Relaxed structures: Ga4PAs3

One point defect at a time was put into Ga4PAs3: Ga vacancy (next to 4 As); P interstitial. The perfect cell has 32 atoms. Its lattice was held, and the atoms relaxed.

A neutral Ga vacancy (next to 4 As) in Ga4PAs3 (Amm2), 32-atom cell, relaxed in PBEsol (VASP):
{"group": "Cmm2", "cell": {"a": 7.931, "b": 15.853, "c": 11.195}, "sites": [["As", "4c", 0.25, 0.25, 0.004], ["As", "4d", 0.2226, 0.5, 0.4837], ["As", "4e", 0, 0.1227, 0.7459], ["As", "4e", 0, 0.126, 0.2504], ["As", "4e", 0, 0.3743, 0.7493], ["As", "4e", 0, 0.3925, 0.2659], ["Ga", "2a", 0, 0, 0.3817], ["Ga", "2a", 0, 0, 0.88], ["Ga", "2b", 0, 0.5, 0.8793], ["Ga", "4e", 0, 0.2474, 0.875], ["Ga", "4e", 0, 0.2551, 0.378], ["Ga", "8f", 0.2419, 0.3796, 0.1288], ["Ga", "8f", 0.248, 0.376, 0.6165], ["P", "4c", 0.25, 0.25, 0.4991], ["P", "4d", 0.25, 0.5, 0.0003]]}

A neutral P interstitial in Ga4PAs3 (Amm2), 32-atom cell, spin-polarized, relaxed in PBEsol (VASP):
33
Lattice="-7.9311 0 0 3.9656 -7.9265 0 0 0 11.1949" pbc="T T T"
P 2.861 -7.516 0.734
Ga 0.008 -6.095 1.416
Ga 0.155 -2.274 1.398
Ga -3.883 -1.923 1.362
Ga -4.034 -5.631 1.516
As -1.989 -5.921 2.798
As -5.843 -2.001 2.826
As -1.877 -1.968 2.752
As 1.908 -5.794 2.956
Ga -1.977 -7.917 4.173
Ga 2.037 -7.895 4.161
Ga -1.962 -3.924 4.225
Ga -5.982 -3.865 4.399
P -3.921 -3.976 5.572
As -7.902 -0.011 5.588
As -3.931 -0.011 5.553
P -0.047 -3.902 5.652
Ga -3.911 -5.909 6.919
Ga 0.023 -5.897 6.915
Ga -3.89 -2.051 6.914
Ga 0.02 -1.983 7.015
As 2.025 -5.9 8.308
As -5.86 -2.004 8.311
As -1.95 -5.913 8.355
As -1.962 -1.938 8.417
Ga -5.848 -0.002 9.707
Ga 1.833 -7.815 9.774
Ga -5.9 -3.957 9.754
Ga -1.9 -3.95 9.785
P 0.198 -0.795 10.768
As -3.909 -3.857 11.132
As 0.072 -4.195 11.166
P -4.042 -0.031 11.186
